Relaxed structures: Cu2O

One point defect at a time was put into Cu2O: O vacancy; Cu vacancy; O interstitial. The perfect cell has 24 atoms. Its lattice was held, and the atoms relaxed.

Cu2O (Pn-3m), relaxed in PBE (Quantum ESPRESSO):
{"group": "Pn-3m", "origin": 2, "cell": {"a": 4.295}, "sites": [["Cu", "4b", 0, 0, 0], ["O", "2a", 0.25, 0.25, 0.25]]}

A neutral O vacancy in Cu2O (Pn-3m), 24-atom cell, relaxed in PBE (Quantum ESPRESSO):
{"group": "I-43m", "cell": {"a": 8.591}, "sites": [["Cu", "8c", 0.103, 0.103, 0.897], ["Cu", "24g", 0.1244, 0.3709, 0.6291], ["O", "6b", 0, 0, 0.5], ["O", "8c", 0.2372, 0.2372, 0.7628]]}

A neutral Cu vacancy in Cu2O (Pn-3m), 24-atom cell, relaxed in PBE (Quantum ESPRESSO):
{"group": "R-3m", "cell": {"a": 12.149, "c": 7.44}, "sites": [["Cu", "9e", 0, 0.5, 0], ["Cu", "18f", 0, 0.256, 0], ["Cu", "18h", 0.0806, 0.1613, 0.6718], ["O", "6c", 0, 0, 0.2348], ["O", "18h", 0.0037, 0.5019, 0.2528]]}

A neutral O interstitial in Cu2O (Pn-3m), 24-atom cell, spin-polarized, relaxed in PBE (Quantum ESPRESSO):
{"group": "I-42m", "cell": {"a": 8.591, "c": 8.591}, "sites": [["Cu", "8i", 0.1219, 0.1219, 0.847], ["Cu", "8i", 0.1331, 0.1331, 0.3953], ["Cu", "16j", 0.1255, 0.3703, 0.1298], ["O", "2a", 0, 0, 0], ["O", "4d", 0, 0.5, 0.25], ["O", "4e", 0, 0, 0.2957], ["O", "8i", 0.2354, 0.2354, 0.0006]]}
